Relaxed structures: CoNiSi4

Films of CoNiSi4 with (100) faces were cut to different thicknesses. Each has the bulk's composition, and bare surfaces. Indices refer to the conventional cell of the ordered crystal (Pmmn). On the cubic axes of the simpler crystal in which Co and Ni aren't told apart, (100) is of the type {110}. The in-plane lattice was held at the bulk's, and all atoms relaxed.

The (100) surface of CoNiSi4 (Pmmn), 5.7 Å film, relaxed in PBEsol (VASP):
18
Lattice="5.3412 0 0 0 7.5442 0 0 0 16.7669" pbc="T T F"
Si 1.39 0.964 6.455
Si 3.951 0.964 6.455
Co 0 2.818 6.526
Si 1.329 4.691 6.538
Si 4.013 4.691 6.538
Ni 0 6.613 6.518
Ni 2.671 0.938 8.383
Si 1.316 2.827 8.383
Si 4.025 2.827 8.383
Co 2.671 4.721 8.383
Si 1.346 6.601 8.383
Si 3.996 6.601 8.383
Co 0 2.818 10.241
Si 1.329 4.691 10.229
Si 4.013 4.691 10.229
Ni 0 6.613 10.249
Si 1.39 0.964 10.312
Si 3.951 0.964 10.312
